Relaxed structures: Sc4Sb3Se

In Sc4Sb3Se, one Sb atom in 12 (site 1 of 2) was replaced by Nb or Sn. All runs used one cell of 32 atoms, in which the atoms and the lattice relaxed.

Sc4Sb3Se (Cmmm), relaxed in HSE06:
{"group": "Cmmm", "cell": {"a": 8.171, "b": 11.523, "c": 4.076}, "sites": [["Sb", "2c", 0, 0.5, 0.5], ["Sb", "4e", 0.25, 0.25, 0], ["Sc", "4g", 0.2449, 0, 0], ["Sc", "4j", 0, 0.2466, 0.5], ["Se", "2d", 0, 0, 0.5]]}

Sc4Sb3Se (Cmmm), relaxed in HSEsol:
{"group": "Cmmm", "cell": {"a": 8.095, "b": 11.415, "c": 4.035}, "sites": [["Sb", "2c", 0, 0.5, 0.5], ["Sb", "4e", 0.25, 0.25, 0], ["Sc", "4g", 0.244, 0, 0], ["Sc", "4j", 0, 0.2463, 0.5], ["Se", "2d", 0, 0, 0.5]]}

Nb substituting for Sb (site 1 of 2) in Sc4Sb3Se (Cmmm), 1 in 12, relaxed in r2SCAN:
32
Lattice="-8.327 0 0 4.1635 -5.6158 8.0039 4.1635 5.901 8.207" pbc="T T T"
Sc -5.81 -0.068 0.61
Sc -2.517 -0.068 0.61
Se 0 0.07 1.953
Nb -4.164 -0.436 2.956
Sb -6.162 -2.643 3.843
Sb -2.165 -2.643 3.843
Sc -1.781 0.233 4.073
Sc 1.781 0.233 4.073
Sc 0 -2.731 5.933
Sb -4.164 0.109 5.913
Sc -4.164 -2.88 5.972
Sc -4.164 3.074 5.972
Sc 0 3.031 6.068
Se 0 0.149 6.15
Sb -2.06 -2.794 7.99
Sb 2.06 -2.794 7.99
Sc -2.058 0.118 8.035
Sc 2.058 0.118 8.035
Sb -2.142 3.039 8.025
Sb 2.142 3.039 8.025
Sc 0 2.813 9.913
Sc 4.164 -2.699 9.961
Se 0 0.096 10.035
Sc 0 -3.072 10.114
Sb 4.164 0.211 10.069
Sc 4.164 3.107 10.089
Sb 2.129 -2.542 12.03
Sb 6.198 -2.542 12.03
Sc -2.012 0.319 12.123
Sc 2.012 0.319 12.123
Se 0 0.269 13.959
Sb 4.164 0.315 14.204

Nb substituting for Sb (site 1 of 2) in Sc4Sb3Se (Cmmm), 1 in 12, relaxed in PBEsol:
32
Lattice="-8.2185 0 0 4.1092 -5.5415 7.9089 4.1092 5.779 8.0787" pbc="T T T"
Sc -5.74 -0.06 0.595
Sc -2.479 -0.06 0.595
Se 0 0.051 1.912
Nb -4.109 -0.337 2.977
Sb -6.059 -2.598 3.775
Sb -2.16 -2.598 3.775
Sc -1.705 0.192 4.068
Sc 1.705 0.192 4.068
Sc 0 -2.69 5.825
Sc -4.109 -2.857 5.882
Sb -4.109 0.086 5.863
Sc -4.109 3.004 5.859
Sc 0 2.929 5.975
Se 0 0.118 6.115
Sb -2.035 -2.781 7.861
Sb 2.035 -2.781 7.861
Sc -2.025 0.088 7.942
Sc 2.025 0.088 7.942
Sb -2.12 2.968 7.899
Sb 2.12 2.968 7.899
Sc 4.109 -2.71 9.813
Sc 0 2.726 9.758
Sc 0 -2.839 9.91
Se 0 0.041 9.911
Sc 4.109 3.028 9.939
Sb 4.109 0.166 9.954
Sb -2.099 -2.559 11.85
Sb 2.099 -2.559 11.85
Sc -1.958 0.274 11.946
Sc 1.958 0.274 11.946
Se 0 0.213 13.836
Sb 4.109 0.257 14.009

Nb substituting for Sb (site 1 of 2) in Sc4Sb3Se (Cmmm), 1 in 12, relaxed in HSE06:
32
Lattice="-8.3334 0 0 4.1667 -5.5937 7.9395 4.1667 5.9502 8.1918" pbc="T T T"
Sc -5.807 -0.092 0.633
Sc -2.526 -0.092 0.633
Se 0 0.083 1.934
Nb -4.167 -0.522 2.93
Sb -6.176 -2.612 3.818
Sb -2.158 -2.612 3.818
Sc -1.804 0.293 4.027
Sc 1.804 0.293 4.027
Sc -4.167 -2.862 5.943
Sc 0 -2.702 5.897
Sb -4.167 0.128 5.867
Sc -4.167 3.093 5.939
Sc 0 3.086 6.044
Se 0 0.19 6.108
Sb -2.045 -2.758 7.955
Sb 2.045 -2.758 7.955
Sc -2.062 0.16 7.998
Sc 2.062 0.16 7.998
Sb -2.155 3.074 7.984
Sb 2.155 3.074 7.984
Sc 4.167 -2.655 9.885
Sc 0 2.873 9.863
Se 0 0.175 9.977
Sb 4.167 0.261 10.015
Sc 0 -3.293 10.12
Sc 4.167 3.159 10.054
Sb 2.134 -2.448 11.952
Sb 6.2 -2.448 11.952
Sc -2.019 0.411 12.079
Sc 2.019 0.411 12.079
Se 0 0.333 13.879
Sb 4.167 0.391 14.13

Nb substituting for Sb (site 1 of 2) in Sc4Sb3Se (Cmmm), 1 in 12, relaxed in HSEsol:
32
Lattice="-8.249 0 0 4.1245 -5.5323 7.8632 4.1245 5.8787 8.1086" pbc="T T T"
Sc -5.754 -0.08 0.611
Sc -2.495 -0.08 0.611
Se 0 0.076 1.91
Nb -4.125 -0.482 2.906
Sb -6.105 -2.585 3.776
Sb -2.144 -2.585 3.776
Sc -1.776 0.278 3.997
Sc 1.776 0.278 3.997
Sc 0 -2.671 5.831
Sb -4.125 0.124 5.814
Sc -4.125 -2.832 5.881
Sc -4.125 3.054 5.88
Sc 0 3.031 5.983
Se 0 0.182 6.055
Sb -2.029 -2.73 7.869
Sb 2.029 -2.73 7.869
Sc -2.04 0.152 7.92
Sc 2.04 0.152 7.92
Sb -2.13 3.038 7.907
Sb 2.13 3.038 7.907
Sc 4.124 -2.64 9.792
Sc 0 2.824 9.767
Se 0 0.139 9.887
Sb 4.124 0.249 9.924
Sc 0 -3.163 9.994
Sc 4.124 3.12 9.951
Sb 2.113 -2.434 11.836
Sb 6.136 -2.434 11.836
Sc -1.994 0.393 11.96
Sc 1.994 0.393 11.96
Se 0 0.319 13.775
Sb 4.124 0.376 13.995

Sn substituting for Sb (site 1 of 2) in Sc4Sb3Se (Cmmm), 1 in 12, relaxed in r2SCAN:
{"group": "Immm", "cell": {"a": 8.206, "b": 11.569, "c": 16.344}, "sites": [["Sb", "2d", 0, 0.5, 0], ["Sb", "4j", 0, 0.5, 0.2502], ["Sb", "16o", 0.2499, 0.2502, 0.125], ["Sc", "4g", 0, 0.2469, 0], ["Sc", "4h", 0, 0.2474, 0.5], ["Sc", "8l", 0, 0.2464, 0.2498], ["Sc", "8m", 0.2448, 0, 0.3746], ["Sc", "8m", 0.2459, 0, 0.1236], ["Se", "2a", 0, 0, 0], ["Se", "2c", 0, 0, 0.5], ["Se", "4i", 0, 0, 0.2498], ["Sn", "2b", 0, 0.5, 0.5]]}

Sn substituting for Sb (site 1 of 2) in Sc4Sb3Se (Cmmm), 1 in 12, relaxed in PBEsol:
{"group": "Immm", "cell": {"a": 8.103, "b": 11.416, "c": 16.113}, "sites": [["Sb", "2d", 0, 0.5, 0], ["Sb", "4j", 0, 0.5, 0.2505], ["Sb", "16o", 0.2499, 0.2498, 0.375], ["Sc", "4g", 0, 0.2459, 0], ["Sc", "4h", 0, 0.2453, 0.5], ["Sc", "8l", 0, 0.2455, 0.2497], ["Sc", "8m", 0.2426, 0, 0.124], ["Sc", "8m", 0.2429, 0, 0.3745], ["Se", "2a", 0, 0, 0], ["Se", "2c", 0, 0, 0.5], ["Se", "4i", 0, 0, 0.2496], ["Sn", "2b", 0, 0.5, 0.5]]}

Sn substituting for Sb (site 1 of 2) in Sc4Sb3Se (Cmmm), 1 in 12, relaxed in HSE06:
{"group": "Immm", "cell": {"a": 8.181, "b": 11.533, "c": 16.301}, "sites": [["Sb", "2d", 0, 0.5, 0], ["Sb", "4j", 0, 0.5, 0.2502], ["Sb", "16o", 0.2498, 0.2503, 0.1251], ["Sc", "4g", 0, 0.2471, 0], ["Sc", "4h", 0, 0.2477, 0.5], ["Sc", "8l", 0, 0.2466, 0.2498], ["Sc", "8m", 0.2453, 0, 0.3746], ["Sc", "8m", 0.2466, 0, 0.1235], ["Se", "2a", 0, 0, 0], ["Se", "2c", 0, 0, 0.5], ["Se", "4i", 0, 0, 0.2498], ["Sn", "2b", 0, 0.5, 0.5]]}

Sn substituting for Sb (site 1 of 2) in Sc4Sb3Se (Cmmm), 1 in 12, relaxed in HSEsol:
{"group": "Immm", "cell": {"a": 8.103, "b": 11.423, "c": 16.143}, "sites": [["Sb", "2d", 0, 0.5, 0], ["Sb", "4j", 0, 0.5, 0.2503], ["Sb", "16o", 0.2499, 0.2503, 0.1251], ["Sc", "4g", 0, 0.2467, 0], ["Sc", "4h", 0, 0.2472, 0.5], ["Sc", "8l", 0, 0.2463, 0.2498], ["Sc", "8m", 0.2445, 0, 0.3746], ["Sc", "8m", 0.2455, 0, 0.1236], ["Se", "2a", 0, 0, 0], ["Se", "2c", 0, 0, 0.5], ["Se", "4i", 0, 0, 0.2496], ["Sn", "2b", 0, 0.5, 0.5]]}
